Crystal record: EuDy2S4 (Pnma)

The starting structure is Materials Project mp-1193960.

VASP relaxed the atoms and the lattice in PBE+U, with PBE PAW potentials (S, Eu, Dy_3), a 520 eV cutoff, Gaussian smearing of 0.05 eV, U = 6 eV on Eu f and 2×6×2 k-points along the computed cell's own vectors. The spins are collinear and spin–orbit coupling is left out, so no moment has an orbital part. An atom's moment is the part within a sphere round it, so the atoms' moments needn't add up to the cell's. In a test, a search of spin orders like the one below ended with antiparallel spins for three in four known antiferromagnets, and with parallel ones for seven in eight ferromagnets.

Computing times, on virtual CPUs of a shared Intel Xeon server
Method | k-points | Work | Runs | Total CPU time
PBE+U (VASP) | 2×6×2 | 1 cell of 28 atoms, relaxed | 4 | 26 h
A total includes any relaxation, mostly from another method's geometry, and further runs for band edges, spin states, other properties or references, whose cells and meshes can differ.

The 4f electrons of Dy are frozen in the core, as in Dy³⁺, so no computed moment includes theirs. By Hund's rules the free ion has 10 μB, from spin and orbit together, and a crystal's field can lower that. The PBE+U formation energy is against the pure elements, each relaxed by the same method. It includes the fitted corrections of Wang et al. (2021) that the Materials Project uses: −0.503 eV for each S. In a test on known compounds, such values lay typically 0.05 eV per atom from measured enthalpies, and over 0.18 in one case of ten. It doesn't show whether the crystal is stable against other compounds.

Property | Method and value
Net spin moment of the 28-atom cell, without the 4f electrons of Dy | PBE+U gives 28.00 μB
Formation energy | PBE+U gives −2.409 eV/atom
Volume | PBE+U gives 24.52 Å³ per atom

In PBE+U the state given has parallel spins, and a gap at the computed k-points. Its spins started with sizes of 7 μB on Eu. The crystal was first relaxed from a start with parallel spins, and two other patterns of signs were then tried at that geometry. The first state is the one given. The nearest other had antiparallel spins that cancel, and lay within 1 meV per atom of Eu of it, above or below. So small a difference leaves the true order open. The relaxation kept the symmetry of the atoms and their starting spins. Any distortions of under 0.02 Å were then averaged out.

The crystal is orthorhombic (Pnma). Its 28-atom cell in JSON:
{"lattice_angstrom": [[11.9936, 0.0, 0.0], [0.0, 3.9904, 0.0], [0.0, 0.0, 14.3434]], "species": ["S", "S", "S", "S", "S", "S", "S", "S", "S", "S", "S", "S", "S", "S", "S", "S", "Eu", "Eu", "Eu", "Eu", "Dy", "Dy", "Dy", "Dy", "Dy", "Dy", "Dy", "Dy"], "fractional": [[0.7075, 0.25, 0.3239], [0.2075, 0.25, 0.1761], [0.2925, 0.75, 0.6761], [0.7925, 0.75, 0.8239], [0.6309, 0.25, 0.0274], [0.1309, 0.25, 0.4726], [0.3691, 0.75, 0.9726], [0.8691, 0.75, 0.5274], [0.5226, 0.25, 0.7842], [0.0226, 0.25, 0.7158], [0.4774, 0.75, 0.2158], [0.9774, 0.75, 0.2842], [0.9141, 0.25, 0.0789], [0.4141, 0.25, 0.4211], [0.0859, 0.75, 0.9211], [0.5859, 0.75, 0.5789], [0.2578, 0.25, 0.8382], [0.7578, 0.25, 0.6618], [0.7422, 0.75, 0.1618], [0.2422, 0.75, 0.3382], [0.9318, 0.25, 0.8897], [0.4318, 0.25, 0.6103], [0.0682, 0.75, 0.1103], [0.5682, 0.75, 0.3897], [0.9192, 0.25, 0.3991], [0.4192, 0.25, 0.1009], [0.0808, 0.75, 0.6009], [0.5808, 0.75, 0.8991]]}

Spin moments in μB, without the 4f electrons of Dy, in the same order of atoms:
PBE+U: −0.01 −0.01 −0.01 −0.01 −0.01 −0.01 −0.01 −0.01 −0.01 −0.01 −0.01 −0.01 −0.01 −0.01 −0.01 −0.01 6.73 6.73 6.73 6.73 0.00 0.00 0.00 0.00 0.00 0.00 0.00 0.00